Relaxed structures: KBa2BiO5

In KBa2BiO5, a fraction x of the K atoms was replaced by Rb. Every composition used one cell of 18 atoms with 2 of these sites, and the atoms and the lattice relaxed.

KBa2BiO5 (Immm), relaxed in r2SCAN+D4:
{"group": "Immm", "cell": {"a": 4.268, "b": 6.455, "c": 12.204}, "sites": [["Ba", "4j", 0, 0.5, 0.2237], ["Bi", "2c", 0, 0, 0.5], ["K", "2a", 0, 0, 0], ["O", "2d", 0, 0.5, 0], ["O", "8l", 0, 0.2209, 0.3726]]}

RbKBa4Bi2O10 (C2/m), relaxed in PBEsol:
{"group": "C2/m", "cell": {"a": 7.77, "b": 12.095, "c": 7.763, "beta": 113.14}, "sites": [["Ba", "8j", 0.2479, 0.2238, 0.749], ["Bi", "2b", 0, 0.5, 0], ["Bi", "2c", 0, 0, 0.5], ["K", "2d", 0, 0.5, 0.5], ["O", "4i", 0.2352, 0, 0.7644], ["O", "8j", 0.1002, 0.3705, 0.8806], ["O", "8j", 0.119, 0.1294, 0.399], ["Rb", "2a", 0, 0, 0]]}

RbKBa4Bi2O10 (C2/m), relaxed in r2SCAN:
{"group": "C2/m", "cell": {"a": 7.809, "b": 12.187, "c": 7.806, "beta": 113.37}, "sites": [["Ba", "8j", 0.2486, 0.2241, 0.7493], ["Bi", "2b", 0, 0.5, 0], ["Bi", "2c", 0, 0, 0.5], ["K", "2d", 0, 0.5, 0.5], ["O", "4i", 0.2409, 0, 0.7589], ["O", "8j", 0.1027, 0.3721, 0.8843], ["O", "8j", 0.1156, 0.1279, 0.3969], ["Rb", "2a", 0, 0, 0]]}

RbKBa4Bi2O10 (C2/m), relaxed in r2SCAN+D4:
{"group": "C2/m", "cell": {"a": 7.784, "b": 12.169, "c": 7.781, "beta": 113.35}, "sites": [["Ba", "8j", 0.2485, 0.2243, 0.7493], ["Bi", "2b", 0, 0.5, 0], ["Bi", "2c", 0, 0, 0.5], ["K", "2d", 0, 0.5, 0.5], ["O", "4i", 0.24, 0, 0.7597], ["O", "8j", 0.1024, 0.3721, 0.8835], ["O", "8j", 0.1164, 0.1278, 0.3971], ["Rb", "2a", 0, 0, 0]]}

RbBa2BiO5 (Immm), relaxed in HSE06:
{"group": "Immm", "cell": {"a": 4.294, "b": 6.558, "c": 12.09}, "sites": [["Ba", "4j", 0, 0.5, 0.2241], ["Bi", "2c", 0, 0, 0.5], ["O", "2d", 0, 0.5, 0], ["O", "8l", 0, 0.2151, 0.3718], ["Rb", "2a", 0, 0, 0]]}

RbBa2BiO5 (Immm), relaxed in PBEsol:
{"group": "Immm", "cell": {"a": 4.297, "b": 6.503, "c": 12.076}, "sites": [["Ba", "4j", 0, 0.5, 0.2238], ["Bi", "2c", 0, 0, 0.5], ["O", "2d", 0, 0.5, 0], ["O", "8l", 0, 0.2188, 0.37], ["Rb", "2a", 0, 0, 0]]}

RbBa2BiO5 (Immm), relaxed in r2SCAN:
{"group": "Immm", "cell": {"a": 4.304, "b": 6.558, "c": 12.162}, "sites": [["Ba", "4j", 0, 0.5, 0.2243], ["Bi", "2c", 0, 0, 0.5], ["O", "2d", 0, 0.5, 0], ["O", "8l", 0, 0.2171, 0.3715], ["Rb", "2a", 0, 0, 0]]}

RbBa2BiO5 (Immm), relaxed in r2SCAN+D4:
{"group": "Immm", "cell": {"a": 4.292, "b": 6.536, "c": 12.143}, "sites": [["Ba", "4j", 0, 0.5, 0.2244], ["Bi", "2c", 0, 0, 0.5], ["O", "2d", 0, 0.5, 0], ["O", "8l", 0, 0.2177, 0.3715], ["Rb", "2a", 0, 0, 0]]}
